Relaxed structures: Mo2NbN3

A uniaxial stress strained Mo2NbN3 along [0001]. Positive strain is tensile. The atoms and the rest of the lattice relaxed, so that the only stress is the imposed one.

Mo2NbN3 (P-6), -1.5% uniaxial strain along [0001], relaxed in r2SCAN (VASP):
{"group": "P-6", "cell": {"a": 5.168, "c": 2.847}, "sites": [["Mo", "1d", "1/3", "2/3", 0.5], ["Mo", "1e", "2/3", "1/3", 0], ["N", "3j", 0.0513, 0.3353, 0], ["Nb", "1b", 0, 0, 0.5]]}

Mo2NbN3 (P-6), -1.5% uniaxial strain along [0001], relaxed in PBEsol (VASP):
{"group": "P-6", "cell": {"a": 5.131, "c": 2.83}, "sites": [["Mo", "1d", "1/3", "2/3", 0.5], ["Mo", "1e", "2/3", "1/3", 0], ["N", "3j", 0.0533, 0.3364, 0], ["Nb", "1b", 0, 0, 0.5]]}

Mo2NbN3 (P-6), -0.75% uniaxial strain along [0001], relaxed in r2SCAN (VASP):
{"group": "P-6", "cell": {"a": 5.157, "c": 2.869}, "sites": [["Mo", "1d", "1/3", "2/3", 0.5], ["Mo", "1e", "2/3", "1/3", 0], ["N", "3j", 0.0515, 0.3352, 0], ["Nb", "1b", 0, 0, 0.5]]}

Mo2NbN3 (P-6), -0.75% uniaxial strain along [0001], relaxed in PBEsol (VASP):
{"group": "P-6", "cell": {"a": 5.119, "c": 2.851}, "sites": [["Mo", "1d", "1/3", "2/3", 0.5], ["Mo", "1e", "2/3", "1/3", 0], ["N", "3j", 0.0536, 0.3363, 0], ["Nb", "1b", 0, 0, 0.5]]}

Mo2NbN3 (P-6), +0.75% uniaxial strain along [0001], relaxed in r2SCAN (VASP):
{"group": "P-6", "cell": {"a": 5.135, "c": 2.912}, "sites": [["Mo", "1d", "1/3", "2/3", 0.5], ["Mo", "1e", "2/3", "1/3", 0], ["N", "3j", 0.0518, 0.3351, 0], ["Nb", "1b", 0, 0, 0.5]]}

Mo2NbN3 (P-6), +0.75% uniaxial strain along [0001], relaxed in PBEsol (VASP):
{"group": "P-6", "cell": {"a": 5.097, "c": 2.894}, "sites": [["Mo", "1d", "1/3", "2/3", 0.5], ["Mo", "1e", "2/3", "1/3", 0], ["N", "3j", 0.0541, 0.3361, 0], ["Nb", "1b", 0, 0, 0.5]]}

Mo2NbN3 (P-6), +1.5% uniaxial strain along [0001], relaxed in r2SCAN (VASP):
{"group": "P-6", "cell": {"a": 5.124, "c": 2.934}, "sites": [["Mo", "1d", "1/3", "2/3", 0.5], ["Mo", "1e", "2/3", "1/3", 0], ["N", "3j", 0.052, 0.3351, 0], ["Nb", "1b", 0, 0, 0.5]]}

Mo2NbN3 (P-6), +1.5% uniaxial strain along [0001], relaxed in PBEsol (VASP):
{"group": "P-6", "cell": {"a": 5.087, "c": 2.916}, "sites": [["Mo", "1d", "1/3", "2/3", 0.5], ["Mo", "1e", "2/3", "1/3", 0], ["N", "3j", 0.0543, 0.3361, 0], ["Nb", "1b", 0, 0, 0.5]]}

Mo2NbN3 (P-6), +1.5% uniaxial strain along [0001], other dimensions held, relaxed in r2SCAN (VASP):
{"group": "P-6", "cell": {"a": 5.146, "c": 2.934}, "sites": [["Mo", "1d", "1/3", "2/3", 0.5], ["Mo", "1e", "2/3", "1/3", 0], ["N", "3j", 0.0513, 0.335, 0], ["Nb", "1b", 0, 0, 0.5]]}

Mo2NbN3 (P-6), +1.5% uniaxial strain along [0001], other dimensions held, relaxed in PBEsol (VASP):
{"group": "P-6", "cell": {"a": 5.108, "c": 2.916}, "sites": [["Mo", "1d", "1/3", "2/3", 0.5], ["Mo", "1e", "2/3", "1/3", 0], ["N", "3j", 0.0536, 0.336, 0], ["Nb", "1b", 0, 0, 0.5]]}
